In3Al3S2Se4 (Cm)

In3Al3S2Se4 was modelled from In3Ga3S2Se4 (Cm; itself made from GaSe by substitution) by replacing Ga by Al.

We optimised the atoms and lattice with plane-wave PBE+D3(BJ) in VASP, keeping the symmetry. We then ran r2SCAN+D3(BJ) (VASP) on the result. For comparison we relaxed it with the machine-learned potential SevenNet-l3i5+D3(BJ).

Computing times, on virtual CPUs of a shared server
Method | k-points | One run
PBE+D3(BJ) (VASP) | 7×7×7 | 3 min on 8 CPUs
r2SCAN+D3(BJ) (VASP) | 7×7×7 | 7.4 min on 12 CPUs
SevenNet-l3i5+D3(BJ) | n/a | under 1 s on 1 CPU
One run is the wall time to compute the 12-atom cell from scratch, at fixed geometry with those k-points, plus any analysis of its bands, orbitals and charges, which differs between methods.

The formation energy's elemental references include the S8 molecule.

The crystal is monoclinic, Cm (No. 8), with a = 16.468 Å, b = 3.810 Å, c = 11.960 Å, β = 125.0°. Its sites are S 2a (0.6489, 0, 0.5893), 2a (0.9156, 0, 0.5203); Al 2a (0.9240, 0, 0.0208), 2a (0.5933, 0, 0.3600), 2a (0.2530, 0, 0.6795); Se 2a (0.9765, 0, 0.2618), 2a (0.2566, 0, 0.1871), 2a (0.3068, 0, 0.9207), 2a (0.5864, 0, 0.8479); In 2a (0.7365, 0, 0.3202), 2a (0.3985, 0, 0.6435), 2a (0.0679, 0, 0.9830).

Property | Method and value
Band gap (eV) | PBE+D3(BJ) gives 1.12, r2SCAN+D3(BJ) gives 1.43
Formation energy (eV/atom) | PBE+D3(BJ) gives −0.602, SevenNet-l3i5+D3(BJ) gives −0.599
Volume per atom (Å³) | PBE+D3(BJ) gives 25.62, SevenNet-l3i5+D3(BJ) gives 26.03
Bulk modulus (GPa) | SevenNet-l3i5+D3(BJ) gives 24
Harmonic-mean hole mass (m_e) | PBE+D3(BJ) gives 0.37

In PBE+D3(BJ) the gap is indirect; the valence edge is mainly Se p and S p.

At 0 K, SevenNet-l3i5+D3(BJ) finds no imaginary vibration in a supercell of 24 atoms.